Relaxed structures: W4SeTe7

In W4SeTe7, every W atom was replaced by Nb, Mo or Sn. Each began in the structure of W4SeTe7, and the atoms and the lattice relaxed within its symmetry.

Sn4SeTe7 (Pm), held on the lattice of W4SeTe7, relaxed in PBE+D3(BJ) (VASP):
{"group": "Pm", "cell": {"a": 6.197, "b": 3.461, "c": 13.521, "beta": 91.85}, "sites": [["Se", "1a", 0.4571, 0, 0.1141], ["Sn", "1a", 0.7299, 0, 0.4646], ["Sn", "1a", 0.8657, 0, 0.0564], ["Sn", "1b", 0.1085, 0.5, 0.5498], ["Sn", "1b", 0.2694, 0.5, 0.9794], ["Te", "1a", 0.2676, 0, 0.3899], ["Te", "1a", 0.355, 0, 0.8052], ["Te", "1a", 0.9514, 0, 0.7134], ["Te", "1b", 0.0573, 0.5, 0.2138], ["Te", "1b", 0.5419, 0.5, 0.6227], ["Te", "1b", 0.6486, 0.5, 0.2906], ["Te", "1b", 0.7476, 0.5, 0.8907]]}
